K2LaBiS4 (P2/m)

K2LaBiS4 was built from Rb2LaBiS4 (P2/m) by replacing Rb by K.

Structure relaxed by r2SCAN in our DFT code. Relaxed separately: the hybrid HSE06 (VASP) and PBEsol (our DFT code).

Computing times, on virtual CPUs of a shared AMD EPYC server
Method | k-points | One run
r2SCAN (our DFT code) | 4×6×4 | 58 s on 1 CPU
PBEsol (our DFT code) | 4×6×4 | 41 s on 1 CPU
r2SCAN0 (our DFT code) | 2×4×2 | 79 s on 1 CPU
HSE06 (VASP) | 2×4×2 | not given
One run is the wall time to compute the 8-atom cell from scratch, at fixed geometry with those k-points, plus any analysis of its bands, orbitals and charges, which differs between methods. Semilocal runs correct the energies, forces and stresses of r2SCAN0 (our DFT code) and HSE06 (VASP) for a coarse k-mesh, and a single run's time leaves them out.

Spin-orbit coupling is left out of the properties listed below, though the crystal holds Bi. The formation energy's elemental references include the S8 molecule. The HSE06 k-mesh is coarse, which can put its gap about 0.05 eV off.

The crystal is monoclinic (P2/m). Its primitive cell in extended XYZ format, in Å:
8
Lattice="7.287 0 0.0029 0 4.2152 0 -2.4333 0 7.347" pbc="T T T"
S 0.027 0 5.227
S 4.827 0 2.123
S 1.24 2.108 2.122
S 3.613 2.108 5.228
K 0 0 0
K 3.644 2.108 0.001
La -1.217 2.108 3.673
Bi 2.427 0 3.675

At 0 K, r2SCAN finds a vibration that is very soft or unstable, though PBEsol finds no imaginary vibration at the zone centre.

Band gap (eV): r2SCAN gives 2.39, HSE06 gives 2.77, PBEsol gives 2.06
Formation energy (eV/atom): r2SCAN gives −1.587, HSE06 gives −1.457, PBEsol gives −1.389
Volume per atom (Å³): r2SCAN gives 28.21, HSE06 gives 28.18, PBEsol gives 27.36
Mean static permittivity: PBEsol gives 25.6
Bulk modulus (GPa): PBEsol gives 41
Harmonic-mean electron mass (m_e): r2SCAN gives 0.442, PBEsol gives 0.415

In r2SCAN the gap is indirect; the valence edge is mainly S p. r2SCAN0 typically makes a semiconductor's gap 0.7 eV too wide. The hybrid r2SCAN0 in our DFT code disagrees on the band gap, giving 3.60 eV.